Relaxed structures: Ta2MoOs

Biaxial strain was applied to Ta2MoOs in the (111) plane. Positive strain is tensile. The atoms and the rest of the lattice relaxed, so that the only stress is the imposed one.

Ta2MoOs (Fm-3m), relaxed in BEEF-vdW (VASP):
{"group": "Fm-3m", "cell": {"a": 6.414}, "sites": [["Mo", "4a", 0, 0, 0], ["Os", "4b", 0, 0, 0.5], ["Ta", "8c", 0.25, 0.25, 0.25]]}

Ta2MoOs (Fm-3m), +1.5% biaxial strain in the (111) plane, relaxed in r2SCAN (VASP):
{"group": "R-3m", "cell": {"a": 4.582, "c": 10.917}, "sites": [["Mo", "3a", 0, 0, 0], ["Os", "3b", 0, 0, 0.5], ["Ta", "6c", 0, 0, 0.2498]]}

Ta2MoOs (Fm-3m), +1.5% biaxial strain in the (111) plane, relaxed in PBEsol (GPAW):
{"group": "R-3m", "cell": {"a": 4.553, "c": 10.847}, "sites": [["Mo", "3a", 0, 0, 0], ["Os", "3b", 0, 0, 0.5], ["Ta", "6c", 0, 0, 0.2497]]}

Ta2MoOs (Fm-3m), +1.5% biaxial strain in the (111) plane, relaxed in BEEF-vdW (VASP):
{"group": "R-3m", "cell": {"a": 4.603, "c": 10.971}, "sites": [["Mo", "3a", 0, 0, 0], ["Os", "3b", 0, 0, 0.5], ["Ta", "6c", 0, 0, 0.2498]]}

Ta2MoOs (Fm-3m), +3% biaxial strain in the (111) plane, relaxed in r2SCAN (VASP):
{"group": "R-3m", "cell": {"a": 4.649, "c": 10.794}, "sites": [["Mo", "3a", 0, 0, 0], ["Os", "3b", 0, 0, 0.5], ["Ta", "6c", 0, 0, 0.2496]]}

Ta2MoOs (Fm-3m), +3% biaxial strain in the (111) plane, relaxed in PBEsol (GPAW):
{"group": "R-3m", "cell": {"a": 4.62, "c": 10.724}, "sites": [["Mo", "3a", 0, 0, 0], ["Os", "3b", 0, 0, 0.5], ["Ta", "6c", 0, 0, 0.2495]]}

Ta2MoOs (Fm-3m), +3% biaxial strain in the (111) plane, relaxed in BEEF-vdW (VASP):
{"group": "R-3m", "cell": {"a": 4.671, "c": 10.851}, "sites": [["Mo", "3a", 0, 0, 0], ["Os", "3b", 0, 0, 0.5], ["Ta", "6c", 0, 0, 0.2496]]}

Ta2MoOs (Fm-3m), +4.5% biaxial strain in the (111) plane, relaxed in r2SCAN (VASP):
{"group": "R-3m", "cell": {"a": 4.717, "c": 10.686}, "sites": [["Mo", "3a", 0, 0, 0], ["Os", "3b", 0, 0, 0.5], ["Ta", "6c", 0, 0, 0.2494]]}

Ta2MoOs (Fm-3m), +4.5% biaxial strain in the (111) plane, relaxed in PBEsol (GPAW):
{"group": "R-3m", "cell": {"a": 4.688, "c": 10.621}, "sites": [["Mo", "3a", 0, 0, 0], ["Os", "3b", 0, 0, 0.5], ["Ta", "6c", 0, 0, 0.2494]]}

Ta2MoOs (Fm-3m), +4.5% biaxial strain in the (111) plane, relaxed in BEEF-vdW (VASP):
{"group": "R-3m", "cell": {"a": 4.739, "c": 10.747}, "sites": [["Mo", "3a", 0, 0, 0], ["Os", "3b", 0, 0, 0.5], ["Ta", "6c", 0, 0, 0.2494]]}

Ta2MoOs (Fm-3m), +4.5% biaxial strain in the (111) plane, other dimensions held, relaxed in r2SCAN (VASP):
{"group": "R-3m", "cell": {"a": 4.717, "c": 11.057}, "sites": [["Mo", "3a", 0, 0, 0], ["Os", "3b", 0, 0, 0.5], ["Ta", "6c", 0, 0, 0.2497]]}

Ta2MoOs (Fm-3m), +4.5% biaxial strain in the (111) plane, other dimensions held, relaxed in PBEsol (GPAW):
{"group": "R-3m", "cell": {"a": 4.688, "c": 10.988}, "sites": [["Mo", "3a", 0, 0, 0], ["Os", "3b", 0, 0, 0.5], ["Ta", "6c", 0, 0, 0.2497]]}

Ta2MoOs (Fm-3m), +4.5% biaxial strain in the (111) plane, other dimensions held, relaxed in BEEF-vdW (VASP):
{"group": "R-3m", "cell": {"a": 4.739, "c": 11.109}, "sites": [["Mo", "3a", 0, 0, 0], ["Os", "3b", 0, 0, 0.5], ["Ta", "6c", 0, 0, 0.2498]]}
